Relaxed structures: LaNiO2

In LaNiO2, a fraction x of the O atoms was replaced by N. Every composition used one cell of 8 atoms with 4 of these sites, and the atoms and the lattice relaxed.

LaNiO2 (P4/mmm), spin-polarized, relaxed in r2SCAN+rVV10:
{"group": "P4/mmm", "cell": {"a": 3.931, "c": 3.364}, "sites": [["La", "1a", 0, 0, 0], ["Ni", "1d", 0.5, 0.5, 0.5], ["O", "2e", 0, 0.5, 0.5]]}

LaNiO2 (P4/mmm), spin-polarized, relaxed in HSE03:
{"group": "P4/mmm", "cell": {"a": 3.97, "c": 3.338}, "sites": [["La", "1a", 0, 0, 0], ["Ni", "1d", 0.5, 0.5, 0.5], ["O", "2e", 0, 0.5, 0.5]]}

La2Ni2O3N (Fmmm), spin-polarized, relaxed in PBEsol:
{"group": "Fmmm", "cell": {"a": 6.811, "b": 7.659, "c": 7.779}, "sites": [["La", "8d", 0.25, 0, 0.25], ["N", "4b", 0, 0, 0.5], ["Ni", "8h", 0, 0.2428, 0.5], ["O", "4a", 0, 0, 0], ["O", "8c", 0, 0.25, 0.25]]}

La2Ni2O3N (Fmmm), spin-polarized, relaxed in r2SCAN+rVV10:
{"group": "Fmmm", "cell": {"a": 6.831, "b": 7.773, "c": 7.819}, "sites": [["La", "8d", 0.25, 0, 0.25], ["N", "4b", 0, 0, 0.5], ["Ni", "8h", 0, 0.244, 0.5], ["O", "4a", 0, 0, 0], ["O", "8c", 0, 0.25, 0.25]]}

La2Ni2O3N (Fmmm), spin-polarized, relaxed in HSE06:
{"group": "Fmmm", "cell": {"a": 6.807, "b": 7.801, "c": 7.87}, "sites": [["La", "8e", 0.25, 0.25, 0], ["N", "4a", 0, 0, 0], ["Ni", "8i", 0, 0, 0.2445], ["O", "4b", 0, 0, 0.5], ["O", "8c", 0, 0.25, 0.25]]}

LaNiON (Pmmm), relaxed in r2SCAN:
{"group": "Pmmm", "cell": {"a": 3.481, "b": 3.8, "c": 3.934}, "sites": [["La", "1a", 0, 0, 0], ["N", "1d", 0.5, 0, 0.5], ["Ni", "1h", 0.5, 0.5, 0.5], ["O", "1f", 0.5, 0.5, 0]]}

LaNiON (Pmmm), relaxed in PBEsol:
{"group": "Pmmm", "cell": {"a": 3.437, "b": 3.725, "c": 3.971}, "sites": [["La", "1a", 0, 0, 0], ["N", "1d", 0.5, 0, 0.5], ["Ni", "1h", 0.5, 0.5, 0.5], ["O", "1f", 0.5, 0.5, 0]]}

LaNiON (Pmmm), relaxed in r2SCAN+rVV10:
{"group": "Pmmm", "cell": {"a": 3.467, "b": 3.79, "c": 3.923}, "sites": [["La", "1a", 0, 0, 0], ["N", "1d", 0.5, 0, 0.5], ["Ni", "1h", 0.5, 0.5, 0.5], ["O", "1f", 0.5, 0.5, 0]]}

LaNiON (Pmmm), relaxed in HSE03:
{"group": "Pmmm", "cell": {"a": 3.491, "b": 3.825, "c": 3.881}, "sites": [["La", "1a", 0, 0, 0], ["N", "1f", 0.5, 0.5, 0], ["Ni", "1h", 0.5, 0.5, 0.5], ["O", "1d", 0.5, 0, 0.5]]}

LaNiON (Pmmm), relaxed in HSE06:
{"group": "Pmmm", "cell": {"a": 3.488, "b": 3.822, "c": 3.883}, "sites": [["La", "1a", 0, 0, 0], ["N", "1f", 0.5, 0.5, 0], ["Ni", "1h", 0.5, 0.5, 0.5], ["O", "1d", 0.5, 0, 0.5]]}

La2Ni2ON3 (Fmmm), relaxed in PBEsol:
{"group": "Fmmm", "cell": {"a": 6.965, "b": 7.459, "c": 7.83}, "sites": [["La", "8e", 0.25, 0.25, 0], ["N", "4b", 0, 0, 0.5], ["N", "8c", 0, 0.25, 0.25], ["Ni", "8i", 0, 0, 0.2578], ["O", "4a", 0, 0, 0]]}

La2Ni2ON3 (Fmmm), relaxed in r2SCAN+rVV10:
{"group": "Fmmm", "cell": {"a": 7.027, "b": 7.533, "c": 7.816}, "sites": [["La", "8e", 0.25, 0.25, 0], ["N", "4b", 0, 0, 0.5], ["N", "8c", 0, 0.25, 0.25], ["Ni", "8i", 0, 0, 0.2564], ["O", "4a", 0, 0, 0]]}

LaNiN2 (P4/mmm), relaxed in r2SCAN:
{"group": "P4/mmm", "cell": {"a": 3.82, "c": 3.594}, "sites": [["La", "1a", 0, 0, 0], ["N", "2e", 0, 0.5, 0.5], ["Ni", "1d", 0.5, 0.5, 0.5]]}

LaNiN2 (P4/mmm), relaxed in PBEsol:
{"group": "P4/mmm", "cell": {"a": 3.787, "c": 3.55}, "sites": [["La", "1a", 0, 0, 0], ["N", "2e", 0, 0.5, 0.5], ["Ni", "1d", 0.5, 0.5, 0.5]]}

LaNiN2 (P4/mmm), relaxed in r2SCAN+rVV10:
{"group": "P4/mmm", "cell": {"a": 3.81, "c": 3.578}, "sites": [["La", "1a", 0, 0, 0], ["N", "2e", 0, 0.5, 0.5], ["Ni", "1d", 0.5, 0.5, 0.5]]}

LaNiN2 (P4/mmm), relaxed in HSE03:
{"group": "P4/mmm", "cell": {"a": 3.813, "c": 3.604}, "sites": [["La", "1a", 0, 0, 0], ["N", "2e", 0, 0.5, 0.5], ["Ni", "1d", 0.5, 0.5, 0.5]]}

LaNiN2 (P4/mmm), relaxed in HSE06:
{"group": "P4/mmm", "cell": {"a": 3.81, "c": 3.609}, "sites": [["La", "1a", 0, 0, 0], ["N", "2e", 0, 0.5, 0.5], ["Ni", "1d", 0.5, 0.5, 0.5]]}
